Relaxed structures: PuIn

Films of PuIn with (110) faces were cut to different thicknesses. Each has the bulk's composition, and bare surfaces. Indices refer to the conventional cell of the ordered crystal (P4/mmm). On the cubic axes of the simpler crystal in which In and Pu aren't told apart, (110) is of the type {100}. The in-plane lattice was held at the bulk's, and all atoms relaxed.

PuIn (P4/mmm), spin-polarized, relaxed in PBEsol:
{"group": "P4/mmm", "cell": {"a": 3.115, "c": 4.916}, "sites": [["In", "1a", 0, 0, 0], ["Pu", "1d", 0.5, 0.5, 0.5]]}

PuIn (P4/mmm), spin-polarized, relaxed in LDA:
{"group": "P4/mmm", "cell": {"a": 3.042, "c": 4.906}, "sites": [["In", "1a", 0, 0, 0], ["Pu", "1d", 0.5, 0.5, 0.5]]}

PuIn (P4/mmm), spin-polarized, relaxed in r2SCAN:
{"group": "P4/mmm", "cell": {"a": 3.264, "c": 4.908}, "sites": [["In", "1a", 0, 0, 0], ["Pu", "1d", 0.5, 0.5, 0.5]]}

The (110) surface of PuIn (P4/mmm), 6.6 Å film, spin-polarized, relaxed in PBEsol:
6
Lattice="4.9157 0 0 0 4.4053 0 0 0 17.4053" pbc="T T F"
In 0 2.203 6.5
Pu 2.458 0 6.596
In 0 0 8.703
Pu 2.458 2.203 8.703
Pu 2.458 0 10.81
In 0 2.203 10.906

The (110) surface of PuIn (P4/mmm), 6.6 Å film, spin-polarized, relaxed in LDA:
6
Lattice="4.9064 0 0 0 4.3026 0 0 0 17.4053" pbc="T T F"
In 0 2.151 6.512
Pu 2.453 0 6.708
In 0 0 8.703
Pu 2.453 2.151 8.703
Pu 2.453 0 10.697
In 0 2.151 10.894

The (110) surface of PuIn (P4/mmm), 6.6 Å film, spin-polarized, relaxed in r2SCAN:
6
Lattice="4.9077 0 0 0 4.6165 0 0 0 17.4053" pbc="T T F"
Pu 2.454 0 6.398
In 0 2.308 6.523
In 0 0 8.703
Pu 2.454 2.308 8.703
In 0 2.308 10.882
Pu 2.454 0 11.008

The (110) surface of PuIn (P4/mmm), 8.8 Å film, spin-polarized, relaxed in PBEsol:
8
Lattice="4.9157 0 0 0 4.4053 0 0 0 19.6079" pbc="T T F"
In 0 2.203 6.479
Pu 2.458 0 6.614
In 0 0 8.706
Pu 2.458 2.203 8.715
Pu 2.458 0 10.893
In 0 2.203 10.901
Pu 2.458 2.203 12.994
In 0 0 13.129

The (110) surface of PuIn (P4/mmm), 8.8 Å film, spin-polarized, relaxed in LDA:
8
Lattice="4.9064 0 0 0 4.3026 0 0 0 19.6079" pbc="T T F"
In 0 2.151 6.513
Pu 2.453 0 6.758
In 0 0 8.745
Pu 2.453 2.151 8.716
Pu 2.453 0 10.892
In 0 2.151 10.863
Pu 2.453 2.151 12.85
In 0 0 13.095

The (110) surface of PuIn (P4/mmm), 11.0 Å film, spin-polarized, relaxed in PBEsol:
10
Lattice="4.9157 0 0 0 4.4053 0 0 0 21.8105" pbc="T T F"
In 0 2.203 6.472
Pu 2.458 0 6.608
In 0 0 8.69
Pu 2.458 2.203 8.717
Pu 2.458 0 10.905
In 0 2.203 10.905
In 0 0 13.121
Pu 2.458 2.203 13.094
Pu 2.458 0 15.203
In 0 2.203 15.339

The (110) surface of PuIn (P4/mmm), 11.0 Å film, spin-polarized, relaxed in LDA:
10
Lattice="4.9064 0 0 0 4.3026 0 0 0 21.8105" pbc="T T F"
In 0 2.151 6.531
Pu 2.453 0 6.79
Pu 2.453 2.151 8.733
In 0 0 8.751
Pu 2.453 0 10.905
In 0 2.151 10.905
In 0 0 13.059
Pu 2.453 2.151 13.078
Pu 2.453 0 15.02
In 0 2.151 15.279

The (110) surface of PuIn (P4/mmm), 13.2 Å film, spin-polarized, relaxed in PBEsol:
12
Lattice="4.9157 0 0 0 4.4053 0 0 0 24.0131" pbc="T T F"
In 0 2.203 6.477
Pu 2.458 0 6.633
In 0 0 8.703
Pu 2.458 2.203 8.712
Pu 2.458 0 10.909
In 0 2.203 10.887
In 0 0 13.126
Pu 2.458 2.203 13.104
Pu 2.458 0 15.301
In 0 2.203 15.311
Pu 2.458 2.203 17.38
In 0 0 17.536

The (110) surface of PuIn (P4/mmm), 13.2 Å film, spin-polarized, relaxed in LDA:
12
Lattice="4.9064 0 0 0 4.3026 0 0 0 24.0131" pbc="T T F"
In 0 2.151 6.56
Pu 2.453 0 6.824
In 0 0 8.785
Pu 2.453 2.151 8.753
Pu 2.453 0 10.938
In 0 2.151 10.906
In 0 0 13.108
Pu 2.453 2.151 13.075
In 0 2.151 15.228
Pu 2.453 0 15.26
Pu 2.453 2.151 17.19
In 0 0 17.454
